Relaxed structures: B2AlAsSb2

In B2AlAsSb2, one Sb atom in 8 (4-fold site) was replaced by Se, Sn or Bi. All runs used one cell of 24 atoms, in which the atoms and the lattice relaxed.

Se substituting for Sb (4-fold site) in B2AlAsSb2 (P3m1), 1 in 8, relaxed in PBEsol (VASP):
{"group": "P3m1", "cell": {"a": 7.574, "c": 9.378}, "sites": [["Al", "1b", "1/3", "2/3", 0.312], ["Al", "3d", 0.3294, 0.1647, 0.323], ["As", "1c", "2/3", "1/3", 0.2258], ["As", "3d", 0.1649, 0.3298, 0.2156], ["B", "1a", 0, 0, 0.6987], ["B", "1c", "2/3", "1/3", 0.002], ["B", "3d", 0.0004, 0.5002, 0.6813], ["B", "3d", 0.1663, 0.3325, 0.9953], ["Sb", "1b", "1/3", "2/3", 0.6014], ["Sb", "3d", 0.3306, 0.1653, 0.6088], ["Sb", "3d", 0.5005, 0.001, 0.9211], ["Se", "1a", 0, 0, 0.9245]]}

Sn substituting for Sb (4-fold site) in B2AlAsSb2 (P3m1), 1 in 8, relaxed in PBEsol (VASP):
{"group": "P3m1", "cell": {"a": 7.558, "c": 9.52}, "sites": [["Al", "1b", "1/3", "2/3", 0.3251], ["Al", "3d", 0.335, 0.1675, 0.3223], ["As", "1c", "2/3", "1/3", 0.2156], ["As", "3d", 0.167, 0.334, 0.2176], ["B", "1a", 0, 0, 0.6817], ["B", "1c", "2/3", "1/3", 0.9987], ["B", "3d", 0.1668, 0.3336, 0.0014], ["B", "3d", 0.5001, 0.0003, 0.684], ["Sb", "1b", "1/3", "2/3", 0.6058], ["Sb", "3d", 0.0015, 0.5008, 0.922], ["Sb", "3d", 0.3328, 0.1664, 0.6039], ["Sn", "1a", 0, 0, 0.9195]]}

Bi substituting for Sb (4-fold site) in B2AlAsSb2 (P3m1), 1 in 8, relaxed in PBEsol (VASP):
{"group": "P3m1", "cell": {"a": 7.618, "c": 9.49}, "sites": [["Al", "1b", "1/3", "2/3", 0.3236], ["Al", "3d", 0.3348, 0.1674, 0.3196], ["As", "1c", "2/3", "1/3", 0.2182], ["As", "3d", 0.1674, 0.3348, 0.2219], ["B", "1a", 0, 0, 0.6749], ["B", "1c", "2/3", "1/3", 0.9988], ["B", "3d", 0.0002, 0.5001, 0.6832], ["B", "3d", 0.1707, 0.3414, 0.0023], ["Bi", "1a", 0, 0, 0.9224], ["Sb", "1b", "1/3", "2/3", 0.6054], ["Sb", "3d", 0.0005, 0.5003, 0.9227], ["Sb", "3d", 0.3348, 0.1674, 0.6026]]}
